Crystal record: LuCoSi (Pnma)

The starting structure is Materials Project mp-1102787.

Method
VASP relaxed the atoms and the lattice in PBE, with PBE PAW potentials (Si, Co, Lu_3), a 520 eV cutoff, Gaussian smearing of 0.1 eV and 4×7×4 k-points along the computed cell's own vectors. The spins are collinear and spin–orbit coupling is left out, so no moment has an orbital part. An atom's moment is the part within a sphere round it, so the atoms' moments needn't add up to the cell's.

Computing times, on virtual CPUs of a shared Intel Xeon server
Method | k-points | Work | Runs | Total CPU time
PBE (VASP) | 4×7×4 | 1 cell of 12 atoms, relaxed | 5 | 4 h
A total includes any relaxation, mostly from another method's geometry, and further runs for band edges, spin states, other properties or references, whose cells and meshes can differ.

The PBE formation energy is against the pure elements, each relaxed by the same method, and has no fitted corrections. In a test on known compounds, such values lay typically 0.05 eV per atom from measured enthalpies, and over 0.18 in one case of ten. It doesn't show whether the crystal is stable against other compounds.

Results
Property | Method and value
Net spin moment of the 12-atom cell | PBE gives 0.00 μB
Formation energy | PBE gives −0.775 eV/atom
Volume | PBE gives 15.87 Å³ per atom

In PBE the state given has no atom with a moment of 0.1 μB or more, and no gap or one of under 0.1 eV. Its spins started with sizes of 2.5 μB on Co. The crystal was first relaxed from a start with parallel spins, and two other patterns of signs were then tried at that geometry. Both ended with much the same moments as the first. An order that wasn't tried may lie lower. The relaxation kept the symmetry of the atoms and their starting spins. Any distortions of under 0.02 Å were then averaged out.

Structure
The crystal is orthorhombic, Pnma (No. 62), with a = 6.668 Å, b = 4.097 Å, c = 6.972 Å. These and the sites are of the conventional cell, and the computed one has 12 atoms.

Element | Site | Position | Spin moment in PBE (μB)
Si | 4c | 0.3003, 1/4, 0.3962 | 0.00
Co | 4c | 0.1522, 1/4, 0.0650 | 0.00
Lu | 4c | 0.0106, 3/4, 0.3065 | 0.00